Crystal record: NaPb2S6I (Fm-3m)

NaPb2S6I was modelled from NaPb2O6I (Fm-3m) by replacing O by S.

We optimised the atoms and lattice with plane-wave PBE in VASP, keeping the symmetry. We then ran r2SCAN (VASP) on the result. For comparison we relaxed it with the machine-learned potential SevenNet-0.

Computing times, on virtual CPUs of a shared server
Method | k-points | One run
PBE (VASP) | 7×7×7 | 4.7 min on 2 CPUs
r2SCAN (VASP) | 7×7×7 | 7.4 min on 2 CPUs
SevenNet-0 | n/a | under 1 s on 1 CPU
One run is the wall time to compute the 10-atom cell from scratch, at fixed geometry with those k-points, plus any analysis of its bands, orbitals and charges, which differs between methods.

A machine-learned potential finds that this structure, once disturbed, distorts and gains at least 468 meV per atom. The density of states is a broadened average over interpolated bands, and can be 20% or more from the value at the Fermi level itself. The formation energy's elemental references include the I2 molecule and the S8 molecule.

Method | Formation energy (eV/atom) | Volume per atom (Å³) | Density of states at E_F (states/eV per atom)
PBE | 0.291 | 25.35 | 0.86
SevenNet-0 | 0.251 | 24.87 | n/a
r2SCAN | n/a | n/a | 0.73

It has no band gap in PBE, and the states at the Fermi level are mainly S p.

At 0 K, SevenNet-0 finds it unstable, with imaginary vibration at the zone centre (down to 156i cm⁻¹). In PBE it is unstable against its elements.

The crystal is cubic (Fm-3m). Its primitive cell in POSCAR format:
NaPb2S6I
1.0
0 5.0233 5.0233
5.0233 0 5.0233
5.0233 5.0233 0
S Na I Pb
6 1 1 2
Direct
0.755 0.755 0.245
0.245 0.755 0.245
0.755 0.245 0.245
0.245 0.245 0.755
0.755 0.245 0.755
0.245 0.755 0.755
0.5 0.5 0.5
0 0 0
0.75 0.75 0.75
0.25 0.25 0.25